Crystal record: Sc5CuS8 (F-43m)

This crystal was derived from Sc5AgS8 (F-43m) by replacing Ag by Cu.

Our DFT code relaxed the cell in r2SCAN, with our DFT code's soft PAW datasets, plane waves to 500 eV, Gaussian smearing of 0.02 eV. That geometry also served for the hybrid HSE06 (Quantum ESPRESSO).

Computing times, on virtual CPUs of a shared AMD EPYC server
Method | k-points | One run
r2SCAN (our DFT code) | 4×4×4 | 36 s on 1 CPU
r2SCAN+SOC (our DFT code) | 4×4×4 | 82 s on 2 CPUs
B1WC (VASP) | 2×2×2 | not given
HSE06 (Quantum ESPRESSO) | 2×2×2 | not given
One run is the wall time to compute the 14-atom cell from scratch, at fixed geometry with those k-points, plus any analysis of its bands, orbitals and charges, which differs between methods.

The formation energy's elemental references include the S8 molecule. For the thermal conductivity, force constants were fitted to randomly displaced supercells, with k-meshes of their own, for the phonons' Boltzmann equation with three-phonon, four-phonon and isotope scattering. The crystal is perfect, ordered and at its 0 K volume, and conduction and scattering by electrons are left out. With r2SCAN or PBEsol, half of about 90 measured crystals came within a fifth and nine in ten within a factor of 2, not counting the softest and most anharmonic, for which no value is given. Heat that tunnels between modes is added, by Wigner's formula. A learned potential lacks long-range dipole forces, and is typically 10 to 25% from DFT.

Method | Band gap (eV) | Formation energy (eV/atom) | Volume per atom (Å³) | Mean lattice thermal conductivity at 300 K (W/(m K))
r2SCAN | 1.23 | −1.992 | 21.12 | 4.17
HSE06 | 2.12 | n/a | n/a | n/a

In r2SCAN the gap is direct; the valence edge is mainly Cu d and S p; the conduction edge is mainly Sc d. The machine-learned potential PET-OMAD-S+D3(BJ) disagrees on the mean lattice thermal conductivity at 300 K, giving 2.80 W/(m K).

At 0 K, r2SCAN finds no imaginary vibration at the zone centre, though the machine-learned potential PET-OMAD-S+D3(BJ) finds almost no stiffness against one strain.

The crystal is cubic, F-43m (No. 216), with a = 10.575 Å. Its sites are S 16e (0.1168, 0.1168, 0.3832), 16e (0.1285, 0.1285, 0.8715); Sc 4c (1/4, 1/4, 1/4), 16e (0.1303, 0.1303, 0.6303); Cu 4a (0, 0, 0).